Relaxed structures: Pb2CdSeTe2

Films of Pb2CdSeTe2 were cut with (010) or (100) faces. Each has the bulk's composition, and bare surfaces. Indices refer to the conventional cell of the ordered crystal (Imm2). The in-plane lattice was held at the bulk's, and all atoms relaxed.

The (100) surface of Pb2CdSeTe2 (Imm2), 8.7 Å film, relaxed in r2SCAN:
24
Lattice="6.3152 0 0 0 13.2463 0 0 0 19.5413" pbc="T T F"
Te 3.158 6.756 6.021
Te 3.158 11.156 6.252
Pb 0 6.674 6.387
Pb 0 2.075 6.471
Se 3.158 2.143 6.466
Cd 0 10.955 7.107
Cd 3.158 4.473 7.606
Pb 3.158 8.863 8.25
Pb 3.158 0.081 8.425
Te 0 4.383 8.421
Se 0 8.67 8.363
Te 0 0.003 8.685
Te 3.158 6.626 10.857
Pb 0 6.704 11.117
Te 3.158 11.006 11.12
Se 3.158 2.047 11.179
Pb 0 2.24 11.291
Cd 0 11.096 11.935
Cd 3.158 4.332 12.435
Pb 3.158 8.698 13.07
Se 0 8.766 13.075
Pb 3.158 0.051 13.154
Te 0 4.532 13.29
Te 0 0.133 13.52

The (100) surface of Pb2CdSeTe2 (Imm2), 8.7 Å film, relaxed in PBEsol:
24
Lattice="6.2224 0 0 0 13.0532 0 0 0 19.5413" pbc="T T F"
Te 3.111 6.616 6.038
Te 3.111 11.08 6.293
Pb 0 6.467 6.453
Pb 0 1.983 6.689
Se 3.111 2.259 6.727
Cd 0 10.792 7.121
Cd 3.111 4.576 7.971
Pb 3.111 8.741 8.217
Se 0 8.506 8.368
Pb 3.111 0.103 8.544
Te 0 4.274 8.584
Te 0 12.922 8.92
Te 3.111 6.396 10.621
Pb 0 6.629 10.997
Te 3.111 10.8 10.957
Se 3.111 1.98 11.173
Pb 0 2.214 11.325
Cd 0 11.102 11.57
Cd 3.111 4.265 12.42
Se 0 8.786 12.814
Pb 3.111 8.51 12.852
Pb 3.111 12.994 13.089
Te 0 4.553 13.248
Te 0 0.09 13.503
